Relaxed structures: CaRh2GaSi

Films of CaRh2GaSi with (100) faces were cut to different thicknesses. Each has the bulk's composition, and bare surfaces. Indices refer to the conventional cell of the ordered crystal (I4mm). The in-plane lattice was held at the bulk's, and all atoms relaxed.

CaRh2GaSi (I4mm), relaxed in r2SCAN+D3(BJ):
{"group": "I4mm", "cell": {"a": 4.13, "c": 10.003}, "sites": [["Ca", "2a", 0, 0, 0.0002], ["Ga", "2a", 0, 0, 0.623], ["Rh", "4b", 0, 0.5, 0.2576], ["Si", "2a", 0, 0, 0.3664]]}

The (100) surface of CaRh2GaSi (I4mm), 4.1 Å film, relaxed in r2SCAN:
10
Lattice="10.0839 0 0 0 4.1493 0 0 0 15.0616" pbc="T T F"
Ga 1.241 2.075 6.284
Rh 2.516 0 6.52
Si 8.653 2.075 6.497
Rh 7.702 0 6.716
Ca 5.146 2.075 6.66
Rh 2.66 2.075 8.345
Ca 0.104 0 8.402
Rh 7.558 2.075 8.542
Si 3.611 0 8.564
Ga 6.283 0 8.777

The (100) surface of CaRh2GaSi (I4mm), 4.1 Å film, relaxed in PBEsol:
10
Lattice="10.0489 0 0 0 4.1206 0 0 0 15.0616" pbc="T T F"
Ga 1.233 2.06 6.281
Si 8.64 2.06 6.465
Rh 2.521 0 6.552
Rh 7.665 0 6.704
Ca 5.112 2.06 6.677
Ca 0.087 0 8.385
Rh 2.641 2.06 8.358
Rh 7.546 2.06 8.51
Si 3.615 0 8.597
Ga 6.257 0 8.78

The (100) surface of CaRh2GaSi (I4mm), 4.1 Å film, relaxed in r2SCAN+D3(BJ):
10
Lattice="10.005 0 0 0 4.1305 0 0 0 15.0616" pbc="T T F"
Ga 1.228 2.065 6.279
Rh 2.514 0 6.522
Si 8.591 2.065 6.482
Ca 5.1 2.065 6.641
Rh 7.628 0 6.705
Ca 0.097 0 8.42
Rh 2.626 2.065 8.357
Rh 7.516 2.065 8.54
Si 3.588 0 8.58
Ga 6.231 0 8.782

The (100) surface of CaRh2GaSi (I4mm), 6.2 Å film, relaxed in r2SCAN:
15
Lattice="10.0839 0 0 0 4.1493 0 0 0 17.1232" pbc="T T F"
Ga 1.291 2.075 6.39
Ca 4.991 2.075 6.501
Si 8.723 2.075 6.479
Rh 2.552 0 6.603
Rh 7.708 0 6.617
Ca 0.027 0 8.562
Si 3.702 0 8.562
Ga 6.235 0 8.562
Rh 2.627 2.075 8.562
Rh 7.613 2.075 8.562
Rh 2.552 0 10.52
Rh 7.708 0 10.506
Ca 4.991 2.075 10.622
Si 8.723 2.075 10.645
Ga 1.291 2.075 10.734

The (100) surface of CaRh2GaSi (I4mm), 6.2 Å film, relaxed in PBEsol:
15
Lattice="10.0489 0 0 0 4.1206 0 0 0 17.1232" pbc="T T F"
Ga 1.273 2.06 6.395
Ca 4.973 2.06 6.522
Si 8.703 2.06 6.485
Rh 2.55 0 6.611
Rh 7.678 0 6.633
Ca 0.032 0 8.562
Si 3.704 0 8.562
Ga 6.194 0 8.562
Rh 2.611 2.06 8.562
Rh 7.591 2.06 8.562
Rh 2.55 0 10.512
Rh 7.678 0 10.49
Ca 4.973 2.06 10.601
Si 8.703 2.06 10.638
Ga 1.273 2.06 10.728

The (100) surface of CaRh2GaSi (I4mm), 6.2 Å film, relaxed in r2SCAN+D3(BJ):
15
Lattice="10.005 0 0 0 4.1305 0 0 0 17.1232" pbc="T T F"
Ga 1.269 2.065 6.381
Ca 4.962 2.065 6.486
Si 8.66 2.065 6.466
Rh 2.541 0 6.595
Rh 7.637 0 6.605
Ca 0.026 0 8.562
Si 3.671 0 8.562
Ga 6.187 0 8.562
Rh 2.598 2.065 8.562
Rh 7.56 2.065 8.562
Rh 2.541 0 10.528
Rh 7.637 0 10.518
Ca 4.962 2.065 10.638
Ga 1.269 2.065 10.742
Si 8.66 2.065 10.657

The (100) surface of CaRh2GaSi (I4mm), 8.2 Å film, relaxed in r2SCAN:
20
Lattice="10.0839 0 0 0 4.1493 0 0 0 19.1848" pbc="T T F"
Ga 1.326 2.075 6.356
Si 8.668 2.075 6.428
Ca 5.025 2.075 6.486
Rh 2.597 0 6.619
Rh 7.663 0 6.59
Ca 10.077 0 8.453
Rh 7.613 2.075 8.55
Si 3.714 0 8.609
Ga 6.251 0 8.601
Rh 2.623 2.075 8.561
Rh 2.571 0 10.635
Rh 7.665 0 10.624
Ga 1.21 2.075 10.584
Si 8.756 2.075 10.576
Ca 5.035 2.075 10.731
Rh 2.621 2.075 12.594
Rh 7.639 2.075 12.566
Ca 10.067 0 12.699
Si 3.626 0 12.757
Ga 6.368 0 12.829

The (100) surface of CaRh2GaSi (I4mm), 8.2 Å film, relaxed in PBEsol:
20
Lattice="10.0489 0 0 0 4.1206 0 0 0 19.1848" pbc="T T F"
Ga 1.302 2.06 6.368
Si 8.658 2.06 6.439
Ca 5.004 2.06 6.511
Rh 2.591 0 6.637
Rh 7.634 0 6.606
Ca 10.045 0 8.462
Si 3.712 0 8.621
Ga 6.218 0 8.608
Rh 2.612 2.06 8.567
Rh 7.591 2.06 8.55
Rh 2.566 0 10.634
Rh 7.636 0 10.618
Ga 1.194 2.06 10.577
Si 8.737 2.06 10.564
Ca 5.02 2.06 10.723
Rh 7.615 2.06 12.548
Rh 2.609 2.06 12.579
Si 3.633 0 12.746
Ca 10.028 0 12.673
Ga 6.326 0 12.816

The (100) surface of CaRh2GaSi (I4mm), 8.2 Å film, relaxed in r2SCAN+D3(BJ):
20
Lattice="10.005 0 0 0 4.1305 0 0 0 19.1848" pbc="T T F"
Ga 1.3 2.065 6.348
Si 8.613 2.065 6.423
Ca 4.992 2.065 6.478
Rh 2.58 0 6.615
Rh 7.598 0 6.589
Ca 10.002 0 8.457
Rh 7.557 2.065 8.549
Si 3.686 0 8.608
Ga 6.198 0 8.602
Rh 2.596 2.065 8.558
Rh 2.555 0 10.635
Rh 7.599 0 10.626
Ga 1.196 2.065 10.583
Si 8.689 2.065 10.576
Ca 5 2.065 10.727
Rh 2.596 2.065 12.596
Rh 7.582 2.065 12.57
Ca 9.995 0 12.707
Si 3.611 0 12.761
Ga 6.303 0 12.836
